Relaxed structures: Si3N4

One point defect at a time was put into Si3N4: N vacancy; Si-on-N antisite; Si vacancy. The perfect cell has 28 atoms. Its lattice was held, and the atoms relaxed.

A neutral Si-on-N antisite in Si3N4 (I-43d), 28-atom cell, spin-polarized, relaxed in PBE (Quantum ESPRESSO):
{"group": "R3", "cell": {"a": 9.18, "c": 11.244}, "sites": [["N", "3a", 0, 0, 0.2173], ["N", "3a", 0, 0, 0.4786], ["N", "3a", 0, 0, 0.9678], ["N", "9b", 0.0053, 0.5325, 0.2551], ["N", "9b", 0.0204, 0.5429, 0.7589], ["N", "9b", 0.0336, 0.4851, 0.0108], ["N", "9b", 0.1324, 0.3337, 0.8459], ["Si", "3a", 0, 0, 0.7355], ["Si", "9b", 0.0413, 0.8332, 0.4605], ["Si", "9b", 0.0495, 0.2472, 0.7072], ["Si", "9b", 0.0512, 0.838, 0.9531], ["Si", "9b", 0.0523, 0.2051, 0.2088]]}
